Tetragonal Sr6MgAg from first principles

The starting structure is a calculated one from the Alexandria database (agm005822921).

How was it computed?
The geometry is from r2SCAN (our DFT code, 500 eV cutoff) under symmetry constraints. Single-point runs followed with the hybrid HSE06 (our DFT code). Values from PBEsol (our DFT code) and the machine-learned potential MACE-MPA-0 follow a separate relaxation.

Computing times, on virtual CPUs of a shared Intel Xeon server
Method | k-points | One run
r2SCAN (our DFT code) | 7×7×7 | 2 min on 1 CPU
r2SCAN (VASP) | 7×7×7 | not given
PBEsol (our DFT code) | 7×7×7 | 75 s on 1 CPU
HSE06 (our DFT code) | 7×7×7 | 65 s on 16 CPUs
MACE-MPA-0 | n/a | under 1 s on 1 CPU
One run is the wall time to compute the 8-atom cell from scratch, at fixed geometry with those k-points, plus any analysis of its bands, orbitals and charges, which differs between methods.

HSE06 tends to make a metal's bands too wide and its moments too large, so a GGA is often nearer to measurement. The density of states is a broadened average over interpolated bands, and can be 20% or more from the value at the Fermi level itself.

Where are the atoms?
The crystal is tetragonal (I4/mmm). Its primitive cell in fractional coordinates:
a, b, c = 5.818, 5.818, 11.281 Å; α, β, γ = 104.94°, 104.94°, 90°
Mg 0 0 0
Sr 0.7525 0.7525 0.5051
Sr 0.2475 0.2475 0.4949
Sr 0.9059 0.4059 0.8118
Sr 0.0941 0.5941 0.1882
Sr 0.4059 0.9059 0.8118
Sr 0.5941 0.0941 0.1882
Ag 0.5 0.5 0

What is known of its stability?
At 0 K, PBEsol finds no imaginary vibration at the zone centre, though MACE-MPA-0 finds a vibration that is very soft or unstable.

What does the calculation predict?
Property | r2SCAN | HSE06 | PBEsol | MACE-MPA-0
Formation energy (eV/atom) | −0.042 | n/a | −0.047 | −0.064
Volume per atom (Å³) | 44.45 | n/a | 41.56 | 44.47
Bulk modulus (GPa) | n/a | n/a | 17 | 15
Density of states at E_F (states/eV per atom) | 1.05 | 0.93 | 1.01 | n/a
Shear modulus (GPa) | n/a | n/a | 11 | 8
Debye temperature from elasticity (K) | n/a | n/a | 172 | 155
Highest phonon at Γ (cm⁻¹) | n/a | n/a | 176 | 159

It has no band gap in r2SCAN. It has none in HSE06 either.